Nb2W2S5Te3 (Pm)

This crystal was derived from Nb2W2S5Se3 (Pm; itself made from WS2 by substitution) by replacing Se by Te.

Method
The geometry is from r2SCAN+D3(BJ) (VASP, 450 eV cutoff) under symmetry constraints. Values from PBE+D3(BJ) (VASP) follow a separate relaxation.

Computing times, on virtual CPUs of a shared server
Method | k-points | One run
r2SCAN+D3(BJ) (VASP) | 5×9×3 | not given
r2SCAN+D3(BJ) (GPAW) | 5×9×3 | 10 min on 8 CPUs
PBE+D3(BJ) (VASP) | 5×9×3 | not given
One run is the wall time to compute the 12-atom cell from scratch, at fixed geometry with those k-points, plus any analysis of its bands, orbitals and charges, which differs between methods.

The density of states is a broadened average over interpolated bands, and can be 20% or more from the value at the Fermi level itself. The formation energy's elemental references include the S8 molecule. A review of the runs doubts the density of states, as the average over energy may be far from the value at the Fermi level itself, and can even change the other way.

Structure
data_Nb2W2S5Te3
_symmetry_space_group_name_H-M 'Pm'
_symmetry_Int_Tables_number 6
_cell_length_a 5.801
_cell_length_b 3.32
_cell_length_c 13.638
_cell_angle_alpha 90
_cell_angle_beta 92.75
_cell_angle_gamma 90
loop_
_atom_site_label
_atom_site_fract_x
_atom_site_fract_y
_atom_site_fract_z
S1 0.1232 0.5 0.1485
S2 0.8505 0.5 0.6333
S3 0.6531 0 0.3664
S4 0.3743 0 0.8496
S5 0.3505 0 0.627
Te1 0.1499 0.5 0.4027
Te2 0.8817 0.5 0.8797
Te3 0.6151 0 0.1031
Nb1 0.7959 0.5 0.2562
Nb2 0.3143 0 0.2543
W1 0.2033 0.5 0.739
W2 0.6882 0 0.7403

Properties
Property | Method and value
Formation energy (eV/atom) | r2SCAN+D3(BJ) gives −0.785, PBE+D3(BJ) gives −0.731
Volume per atom (Å³) | r2SCAN+D3(BJ) gives 21.86, PBE+D3(BJ) gives 20.95
Density of states within 0.4 eV of E_F (states/eV per atom) | r2SCAN+D3(BJ) gives 0.33, PBE+D3(BJ) gives 0.37

It has no band gap in r2SCAN+D3(BJ), and the states at the Fermi level are mainly Nb d.